K3Na3Cl3I2Br (Cm)

This crystal was modelled from KNaClBr (R3m; itself made from NaCl by substitution) by replacing 66.7% of the Br by I in an ordered pattern.

Method
The DFT code relaxed the cell in PBEsol, with the DFT code's soft PAW datasets, plane waves to 420 eV, Gaussian smearing of 0.02 eV. A copy was also relaxed with the machine-learned potential PET-OMat-S and r2SCAN.

Spin-orbit coupling is left out of the properties listed below, though the crystal holds I. The formation energy's elemental references include the Br2 molecule and the I2 molecule.

Properties
Band gap (eV): PBEsol gives 3.70, r2SCAN gives 4.42
Formation energy (eV/atom): PBEsol gives −1.735, PET-OMat-S gives −1.775, r2SCAN gives −1.949
Volume per atom (Å³): PBEsol gives 30.55, PET-OMat-S gives 32.61, r2SCAN gives 31.27
Mean static permittivity: PBEsol gives 6.6

In PBEsol the gap is direct in this ordered cell; the valence edge is mainly I p.

Stability
At 0 K, PBEsol finds no imaginary vibration at the zone centre.

Structure
The crystal is monoclinic (Cm). Its primitive cell in POSCAR format:
K3Na3Cl3I2Br
1.0
-7.6454 0 0.0009
-3.8227 6.5999 0.0004
2.5493 0 -7.2645
Na Cl K I Br
3 3 3 2 1
Direct
0.1381 0.6667 0.4845
0.5133 0.9789 0.4793
0.8256 0.3544 0.4793
0.0845 0.3382 0.2711
0.4337 0.6667 0.27
0.7561 0.9951 0.2711
0.0102 0.9921 0.0295
0.3357 0.3412 0.0295
0.6816 0.6667 0.0174
0.2371 0.0024 0.7191
0.5728 0.3309 0.7191
0.9111 0.6667 0.7299

Computing times, on virtual CPUs of a shared Intel Xeon (Granite Rapids) server
Method | k-points | One run
PBEsol | 4×4×4 | 4.5 min on 1 CPU
r2SCAN | 4×4×4 | 87 s on 1 CPU
PET-OMat-S | n/a | under 1 s on 1 CPU
One run is the wall time to compute the 12-atom cell from scratch, at fixed geometry with those k-points, plus any analysis of its bands, orbitals and charges, which differs between methods.